Monoclinic Fe3Ni3Se8 from first principles

The starting structure is that of Fe3Se4 (C2/m), with half of the Fe replaced by Ni in one ordered arrangement.

Method
The geometry is from LDA (420 eV cutoff) under symmetry constraints. Single-point runs followed with r2SCAN. Values from the machine-learned potential MACE-MPA-0 follow a separate relaxation.

Computing times, on virtual CPUs of a shared Intel Xeon (Granite Rapids) server
Method | k-points | One run
LDA | 10×6×3 | 86 s on 16 CPUs
r2SCAN | 10×6×3 | 3.4 min on 8 CPUs
MACE-MPA-0 | n/a | under 1 s on 1 CPU
One run is the wall time to compute the 14-atom cell from scratch, at fixed geometry with those k-points, plus any analysis of its bands, orbitals and charges, which differs between methods.

The density of states is a broadened average over interpolated bands, and can be 20% or more from the value at the Fermi level itself. Bulk Fe3Ni3Se8 was computed with parallel spins. At its relaxed geometry under LDA, the lower of two antiparallel starts ends within 15 meV per magnetic atom, so the true order is left open.

Properties
Property | Method and value
Formation energy (eV/atom) | LDA gives −0.342, MACE-MPA-0 gives −0.247
Spin moment per atom (μB) | LDA gives 0.12, r2SCAN gives 0.27
Volume per atom (Å³) | LDA gives 15.18, MACE-MPA-0 gives 16.79
Bulk modulus (GPa) | MACE-MPA-0 gives 63
Density of states within 0.4 eV of E_F (states/eV per atom) | LDA gives 0.84, r2SCAN gives 0.59

It has no band gap in LDA. The hybrid HSE06 in a DFT program has no result, as its electronic state failed the program's own checks.

Stability
At 0 K, MACE-MPA-0 finds no imaginary vibration in a supercell of 56 atoms.

Structure
Monoclinic, C2/m (No. 12), with a = 11.527 Å, b = 3.517 Å, c = 11.882 Å, β = 118.1°
Fe 4i (0.1193, 0, 0.8562), 2d (0, 1/2, 1/2)
Ni 2a (0, 0, 0), 4i (0.6220, 0, 0.3590)
Se 4i (0.1423, 0, 0.5129), 4i (0.6501, 0, 0.0112), 4i (0.3898, 0, 0.2716), 4i (0.1073, 0, 0.2257)